Relaxed structures: Ru2As3P

In Ru2As3P, every P atom was replaced by N or Bi. Each began in the structure of Ru2As3P, and the atoms and the lattice relaxed within its symmetry.

Ru2As3P (Pm), relaxed in r2SCAN (VASP):
{"group": "Pm", "cell": {"a": 5.358, "b": 2.975, "c": 6.131, "beta": 90.85}, "sites": [["As", "1a", 0.1844, 0, 0.6394], ["As", "1a", 0.843, 0, 0.3714], ["As", "1b", 0.3515, 0.5, 0.1321], ["P", "1b", 0.6866, 0.5, 0.8722], ["Ru", "1a", 0.0006, 0, 0], ["Ru", "1b", 0.5188, 0.5, 0.515]]}

Ru2As3P (Pm), relaxed in vdW-DF3-opt2 (Quantum ESPRESSO):
{"group": "Pm", "cell": {"a": 5.395, "b": 2.973, "c": 6.153, "beta": 90.97}, "sites": [["As", "1a", 0.1849, 0, 0.6411], ["As", "1a", 0.8425, 0, 0.3697], ["As", "1b", 0.3516, 0.5, 0.1334], ["P", "1b", 0.6872, 0.5, 0.8702], ["Ru", "1a", 0.9998, 0, 0], ["Ru", "1b", 0.5189, 0.5, 0.5156]]}

Ru2As3P (Pm), relaxed in LDA (SIESTA):
{"group": "Pm", "cell": {"a": 5.359, "b": 2.936, "c": 6.088, "beta": 91.03}, "sites": [["As", "1a", 0.1843, 0, 0.642], ["As", "1a", 0.8427, 0, 0.3688], ["As", "1b", 0.3526, 0.5, 0.1338], ["P", "1b", 0.6869, 0.5, 0.8693], ["Ru", "1a", 0.9993, 0, 0.9999], ["Ru", "1b", 0.519, 0.5, 0.5161]]}

Ru2As3N (Pm), relaxed in PBEsol (VASP):
{"group": "Pm", "cell": {"a": 5.113, "b": 2.899, "c": 5.909, "beta": 93.47}, "sites": [["As", "1a", 0.1895, 0, 0.6424], ["As", "1a", 0.843, 0, 0.3639], ["As", "1b", 0.3697, 0.5, 0.1217], ["N", "1b", 0.6847, 0.5, 0.8838], ["Ru", "1a", 0.9657, 0, 0.9852], ["Ru", "1b", 0.5322, 0.5, 0.533]]}

Ru2As3N (Pm), relaxed in LDA (SIESTA):
{"group": "Pm", "cell": {"a": 5.164, "b": 2.887, "c": 5.895, "beta": 93.97}, "sites": [["As", "1a", 0.1913, 0, 0.6442], ["As", "1a", 0.8414, 0, 0.3634], ["As", "1b", 0.3627, 0.5, 0.1265], ["N", "1b", 0.6938, 0.5, 0.875], ["Ru", "1a", 0.9618, 0, 0.9833], ["Ru", "1b", 0.5338, 0.5, 0.5375]]}

Ru2As3Bi (Pm), relaxed in PBEsol (VASP):
{"group": "Pm", "cell": {"a": 5.624, "b": 3.064, "c": 6.374, "beta": 92.34}, "sites": [["As", "1a", 0.1893, 0, 0.3619], ["As", "1a", 0.8418, 0, 0.6313], ["As", "1b", 0.3248, 0.5, 0.8457], ["Bi", "1b", 0.685, 0.5, 0.1342], ["Ru", "1a", 0.038, 0, 0.9845], ["Ru", "1b", 0.506, 0.5, 0.5124]]}

Ru2As3Bi (Pm), relaxed in vdW-DF3-opt2 (Quantum ESPRESSO):
{"group": "Pm", "cell": {"a": 5.667, "b": 3.097, "c": 6.432, "beta": 92.25}, "sites": [["As", "1a", 0.1896, 0, 0.3618], ["As", "1a", 0.841, 0, 0.6312], ["As", "1b", 0.3254, 0.5, 0.8467], ["Bi", "1b", 0.6855, 0.5, 0.1342], ["Ru", "1a", 0.0374, 0, 0.9844], ["Ru", "1b", 0.5059, 0.5, 0.5117]]}

Ru2As3Bi (Pm), relaxed in LDA (SIESTA):
{"group": "Pm", "cell": {"a": 5.633, "b": 3.066, "c": 6.37, "beta": 92.32}, "sites": [["As", "1a", 0.1893, 0, 0.3621], ["As", "1a", 0.8422, 0, 0.6319], ["As", "1b", 0.3245, 0.5, 0.8449], ["Bi", "1b", 0.6841, 0.5, 0.1338], ["Ru", "1a", 0.0381, 0, 0.9849], ["Ru", "1b", 0.5065, 0.5, 0.5123]]}
